Monoclinic Cd2Si2PAs3 from first principles

Cd2Si2PAs3 was derived from Cd2Si2PAs3 (C2) by rearranging the Si and Cd atoms into a pattern of space group P1.

VASP relaxed the cell in r2SCAN, with PBE PAW potentials (Si, P, As, Cd), a 500 eV cutoff, Gaussian smearing of 0.02 eV. That geometry also served for G0W0@r2SCAN (VASP). A copy was also relaxed with PBEsol (GPAW).

Computing times, on virtual CPUs of a shared Intel Xeon server
Method | k-points | One run
r2SCAN (VASP) | 5×5×5 | not given
r2SCAN (GPAW) | 5×5×5 | 4.5 min on 4 CPUs
PBEsol (GPAW) | 5×5×5 | 2.8 min on 2 CPUs
rSCAN (VASP) | 5×5×5 | not given
r2SCAN0 (VASP) | 3×3×3 | not given
HSE06 (VASP) | 3×3×3 | not given
G0W0@r2SCAN (VASP) | 3×3×3 | not given
evGW@r2SCAN (VASP) | 2×2×2 | not given
One run is the wall time to compute the 8-atom cell from scratch, at fixed geometry with those k-points, plus any analysis of its bands, orbitals and charges, which differs between methods. Semilocal runs correct the energies, forces and stresses of r2SCAN0 (VASP) and HSE06 (VASP) for a coarse k-mesh, and a single run's time leaves them out.

The G0W0@r2SCAN gap is rough, as its basis and k-mesh aren't fully converged. The formation energy's elemental references include orthorhombic P.

Property | r2SCAN | G0W0@r2SCAN | PBEsol
Band gap (eV) | 1.37 | 1.76 | 0.90
Formation energy (eV/atom) | −0.220 | n/a | −0.123
Volume per atom (Å³) | 23.26 | n/a | 22.96
Bulk modulus (GPa) | 72 | n/a | 71
Harmonic-mean electron mass (m_e) | 0.121 | n/a | 0.077

In r2SCAN the gap is direct. evGW@r2SCAN tends to overestimate gaps. The self-consistent evGW@r2SCAN in the program VASP gives a band gap of 1.79 eV. r2SCAN0 typically makes a semiconductor's gap 0.7 eV too wide. The hybrid r2SCAN0 in the program VASP disagrees on the band gap, giving 2.58 eV.

At 0 K, PBEsol finds no imaginary vibration at the zone centre.

data_Cd2Si2PAs3
_symmetry_space_group_name_H-M 'C2'
_symmetry_Int_Tables_number 5
_cell_length_a 12.245
_cell_length_b 5.884
_cell_length_c 5.844
_cell_angle_alpha 90
_cell_angle_beta 117.91
_cell_angle_gamma 90
loop_
_atom_site_label
_atom_site_fract_x
_atom_site_fract_y
_atom_site_fract_z
Si1 0.3772 0.2443 0.6218
Cd1 0.1212 0.2574 0.8627
P1 0 0.5466 0.5
As1 0 0.9568 0
As2 0.2496 0.4966 0.2892